Relaxed structures: Ga5AlN6

In Ga5AlN6, every Al atom was replaced by Sc or In. Each began in the structure of Ga5AlN6, and the atoms and the lattice relaxed within its symmetry.

Ga5ScN6 (Cm), relaxed in PBEsol (VASP):
{"group": "Cm", "cell": {"a": 16.874, "b": 3.231, "c": 5.202, "beta": 90.18}, "sites": [["Ga", "2a", 0.1134, 0, 0.4996], ["Ga", "2a", 0.2254, 0, 0.0022], ["Ga", "2a", 0.2779, 0.5, 0.5012], ["Ga", "2a", 0.3859, 0.5, 0.0034], ["Ga", "2a", 0.4419, 0, 0.5016], ["N", "2a", 0.0549, 0.5, 0.6028], ["N", "2a", 0.1185, 0, 0.1273], ["N", "2a", 0.2234, 0, 0.6248], ["N", "2a", 0.2778, 0.5, 0.125], ["N", "2a", 0.3881, 0.5, 0.6264], ["N", "2a", 0.4375, 0, 0.1278], ["Sc", "2a", 0.0554, 0.5, 0.0079]]}

Ga5InN6 (Cm), relaxed in PBEsol (VASP):
{"group": "Cm", "cell": {"a": 16.895, "b": 3.232, "c": 5.271, "beta": 90.1}, "sites": [["Ga", "2a", 0.114, 0, 0.4981], ["Ga", "2a", 0.226, 0, 0.0027], ["Ga", "2a", 0.2779, 0.5, 0.5021], ["Ga", "2a", 0.3851, 0.5, 0.0022], ["Ga", "2a", 0.4417, 0, 0.5005], ["In", "2a", 0.0545, 0.5, 0.9998], ["N", "2a", 0.0547, 0.5, 0.5932], ["N", "2a", 0.1212, 0, 0.1353], ["N", "2a", 0.2236, 0, 0.6287], ["N", "2a", 0.2779, 0.5, 0.1285], ["N", "2a", 0.3882, 0.5, 0.6284], ["N", "2a", 0.4353, 0, 0.1305]]}

Ga5ScN6 (Cm), held on the lattice of Ga5AlN6, relaxed in PBEsol (VASP):
{"group": "Cm", "cell": {"a": 16.463, "b": 3.17, "c": 5.155, "beta": 90.03}, "sites": [["Ga", "2a", 0.058, 0.5, 0.4989], ["Ga", "2a", 0.1137, 0, 0.9984], ["Ga", "2a", 0.2221, 0, 0.5001], ["Ga", "2a", 0.2744, 0.5, 0.9994], ["Ga", "2a", 0.3868, 0.5, 0.5005], ["N", "2a", 0.0628, 0.5, 0.8703], ["N", "2a", 0.1118, 0, 0.3727], ["N", "2a", 0.2224, 0, 0.8739], ["N", "2a", 0.2765, 0.5, 0.3742], ["N", "2a", 0.3816, 0.5, 0.8704], ["N", "2a", 0.4451, 0, 0.3967], ["Sc", "2a", 0.4448, 0, 0.9944]]}
